Computed properties of Pd6NiIn5 (Immm)

The starting structure is a calculated one from the Alexandria database (agm006099604).

How was it computed?
Structure relaxed by r2SCAN in our DFT code. Also run on that structure: the hybrid HSE06 (our DFT code). Relaxed separately: PBEsol (our DFT code) and the machine-learned potential PET-OMat-S.

Computing times, on virtual CPUs of a shared AMD EPYC server
Method | k-points | One run
r2SCAN (our DFT code) | 8×8×8 | 85 s on 2 CPUs
r2SCAN (VASP) | 8×8×8 | not given
PBEsol (our DFT code) | 8×8×8 | 1.9 min on 1 CPU
r2SCAN+rVV10 (our DFT code) | 8×8×8 | 46 s on 2 CPUs
HSE06 (our DFT code) | 8×8×8 | 85 s on 16 CPUs
PET-OMat-S | n/a | under 1 s on 1 CPU
One run is the wall time to compute the 12-atom cell from scratch, at fixed geometry with those k-points, plus any analysis of its bands, orbitals and charges, which differs between methods.

The properties listed below are for a state with no moment on Ni. HSE06 tends to make a metal's bands too wide and its moments too large, so a GGA is often nearer to measurement. The density of states is a broadened average over interpolated bands, and can be 20% or more from the value at the Fermi level itself.

What does the calculation predict?
Property | r2SCAN | HSE06 | PBEsol | PET-OMat-S
Formation energy (eV/atom) | −0.465 | n/a | −0.438 | −0.419
Volume per atom (Å³) | 16.71 | n/a | 16.39 | 17.24
Bulk modulus (GPa) | n/a | n/a | 140 | 113
Density of states within 0.4 eV of E_F (states/eV per atom) | 0.50 | 0.36 | 0.52 | n/a
Shear modulus (GPa) | n/a | n/a | 27 | 24
Debye temperature from elasticity (K) | n/a | n/a | 209 | 201
Highest phonon at Γ (cm⁻¹) | n/a | n/a | 197 | 183

It has no band gap in r2SCAN. It has none in HSE06 either.

What is known of its stability?
At 0 K, PBEsol finds no imaginary vibration at the zone centre.

Where are the atoms?
The crystal is orthorhombic (Immm). Its primitive cell in POSCAR format:
Pd6NiIn5
1.0
-4.2925 0 0
0 7.1524 0
2.1463 -3.5762 -6.5324
Ni Pd In
1 6 5
Direct
0 0 0
0.5 0.7326 0
0.5 0.2674 0
0.8352 0.0847 0.6704
0.1648 0.9153 0.3296
0.8352 0.5856 0.6704
0.1648 0.4144 0.3296
0 0.5 0
0.674 0.674 0.348
0.326 0.326 0.652
0.3535 0.8535 0.707
0.6465 0.1465 0.293